Trigonal La4Sc2O9 from first principles

This crystal was derived from La4Y2O9 (P-3m1; itself made from La2O3 by substitution) by replacing Y by Sc.

Structure relaxed by HSE06 in our DFT code. Relaxed separately: r2SCAN (our DFT code) and the machine-learned potential MACE-MPA-0.

Computing times, on virtual CPUs of a shared Intel Xeon server
Method | k-points | One run
HSE06 (our DFT code) | 8×8×2 | 77 s on 4 CPUs
HSE06 (VASP) | 4×4×1 | not given
r2SCAN (our DFT code) | 8×8×2 | 65 s on 1 CPU
r2SCAN+D3(BJ)-ATM (our DFT code) | 8×8×2 | 41 s on 1 CPU
DD-RSH-CAM (our DFT code) | 4×4×1 | 86 s on 1 CPU
HSE06+BSE (VASP) | 7×7×1 | not given
MACE-MPA-0 | n/a | under 1 s on 1 CPU
One run is the wall time to compute the 15-atom cell from scratch, at fixed geometry with those k-points, plus any analysis of its bands, orbitals and charges, which differs between methods. One run of DD-RSH-CAM (our DFT code) leaves out the run for its permittivity. Semilocal runs correct the energies, forces and stresses of HSE06 (VASP) for a coarse k-mesh, and a single run's time leaves them out. The time of a method with +BSE in its name includes its semilocal bands and screening, but not the run whose gap it borrows.

A machine-learned potential finds that this structure, once disturbed, distorts and gains at least 48 meV per atom.

{"space_group": "P-3m1 (No. 164)", "abc_angstrom": [3.777, 3.777, 17.715], "angles": [90, 90, 120], "sites": [["O", "2d", 0.3333, 0.6667, 0.2318], ["O", "2d", 0.6667, 0.3333, 0.13], ["O", "2c", 0, 0, 0.359], ["O", "1a", 0, 0, 0], ["O", "2d", 0.6667, 0.3333, 0.4559], ["Sc", "2d", 0.3333, 0.6667, 0.4318], ["La", "2d", 0.3333, 0.6667, 0.0894], ["La", "2d", 0.6667, 0.3333, 0.2724]]}

Property | HSE06 | r2SCAN | MACE-MPA-0
Band gap (eV) | 4.57 | 3.33 | n/a
Formation energy (eV/atom) | −3.437 | −3.593 | −3.497
Volume per atom (Å³) | 14.59 | 14.67 | 14.83
Harmonic-mean electron mass (m_e) | n/a | 1.896 | n/a
Harmonic-mean hole mass (m_e) | n/a | 1.78 | n/a
Highest TO phonon at Γ (cm⁻¹) | n/a | n/a | 614

In HSE06 the gap is direct. The hybrid DD-RSH-CAM in our DFT code disagrees on the band gap, giving 5.92 eV. LMBJ in the program VASP has no result, as it failed a test of convergence. Excitons were added by the Bethe-Salpeter equation (HSE06+BSE, in VASP), on PBEsol bands moved rigidly to the gap of HSE06. The equation's k-mesh and limited bands can put its refractive index 5% off, or 10% near the absorption edge. HSE06's gap is often 1 to 3 eV too narrow in a wide-gap crystal, and about 1 eV in a thin film, which puts the excitons too low by as much, and an index up to 15% too high. In HSE06+BSE, the mean refractive index at 589 nm is 2.21.

At 0 K, PBEsol in our DFT code finds it unstable against strain.